Relaxed structures: Ir2CoNi

The amount of Zn in Ir2CoNi was varied, by putting it in place of one Co atom in cells of 36 and 20 atoms. In each cell the atoms and the lattice relaxed.

Zn substituting for Co in Ir2CoNi (I4/mmm), 11.1% Zn, spin-polarized, relaxed in PBEsol:
{"group": "I4/mmm", "cell": {"a": 11.162, "c": 7.111}, "sites": [["Co", "8h", 0.1679, 0.1679, 0.5], ["Co", "8i", 0, 0.3309, 0], ["Ir", "4d", 0, 0.5, 0.25], ["Ir", "16k", 0.1669, 0.3331, 0.25], ["Ir", "16n", 0, 0.1688, 0.257], ["Ni", "2b", 0, 0, 0.5], ["Ni", "8h", 0.1668, 0.1668, 0], ["Ni", "8j", 0, 0.3361, 0.5], ["Zn", "2a", 0, 0, 0]]}

Zn substituting for Co in Ir2CoNi (I4/mmm), 20% Zn, spin-polarized, relaxed in PBEsol:
{"group": "I4/m", "cell": {"a": 8.328, "c": 7.13}, "sites": [["Co", "8h", 0.1026, 0.6972, 0.5], ["Ir", "4d", 0, 0.5, 0.25], ["Ir", "16i", 0.1003, 0.2027, 0.2576], ["Ni", "2b", 0, 0, 0.5], ["Ni", "8h", 0.0981, 0.7015, 0], ["Zn", "2a", 0, 0, 0]]}
